Crystal record: Na2SrV2O7 (I4/mmm)

The starting structure is that of Li2SrTa2O7 (I4/mmm), with Ta replaced by V, and Li replaced by Na.

VASP relaxed the atoms and the lattice in PBE+U, with PBE PAW potentials (O, Na_pv, V_pv, Sr_sv), a 520 eV cutoff, Gaussian smearing of 0.05 eV, U = 3.25 eV on V d and 6×6×6 k-points along the computed cell's own vectors. r2SCAN was run once at that geometry, with no U, from the same starting spins. The spins are collinear and spin–orbit coupling is left out, so no moment has an orbital part. An atom's moment is the part within a sphere round it, so the atoms' moments needn't add up to the cell's.

Computing times, on virtual CPUs of a shared server
Method | k-points | Work | Runs | Total CPU time
PBE+U (VASP) | 6×6×6 | 1 cell of 12 atoms, relaxed | 6 | 2.6 h
r2SCAN (VASP) | 6×6×6 | 1 cell of 12 atoms, fixed geometry | 1 | 19 min
A total includes any relaxation, mostly from another method's geometry, and further runs for band edges, spin states, other properties or references, whose cells and meshes can differ.

A machine-learned potential finds that the relaxed structure, once disturbed, distorts and gains about 142 meV per atom or more. The PBE+U formation energy is against the pure elements, each relaxed by the same method but with no U on V. It includes the fitted corrections of Wang et al. (2021) that the Materials Project uses: −0.687 eV for each O and −1.700 eV for each V. In a test on known compounds, such values lay typically 0.05 eV per atom from measured enthalpies, and over 0.18 in one case of ten. It doesn't show whether the crystal is stable against other compounds.

The crystal is tetragonal, I4/mmm (No. 139), with a = 3.888 Å, c = 19.203 Å. These and the sites are of the conventional cell, and the computed one has 12 atoms.

Element | Site | Position | Spin moment in PBE+U (μB) | Spin moment in r2SCAN (μB)
O | 2b | 0, 0, 1/2 | 0.00 | 0.00
O | 8g | 0, 1/2, 0.0967 | 0.00 | 0.00
O | 4e | 0, 0, 0.3043 | 0.00 | 0.00
Na | 4d | 0, 1/2, 1/4 | 0.00 | 0.00
V | 4e | 0, 0, 0.3963 | 0.00 | 0.00
Sr | 2a | 0, 0, 0 | 0.00 | 0.00

Property | Method and value
Net spin moment of the 12-atom cell | PBE+U gives 0.00 μB, r2SCAN gives 0.00 μB
Formation energy | PBE+U gives −2.407 eV/atom
Volume | PBE+U gives 12.09 Å³ per atom

In PBE+U the state given has no atom with a moment of 0.1 μB or more, and a gap at the computed k-points. Its spins started with sizes of 3 μB on V. The crystal was first relaxed from a start with parallel spins, and two other patterns of signs were then tried at that geometry. Both ended with much the same moments as the first. An order that wasn't tried may lie lower. The relaxation kept the symmetry of the atoms and their starting spins. Any distortions of under 0.02 Å were then averaged out.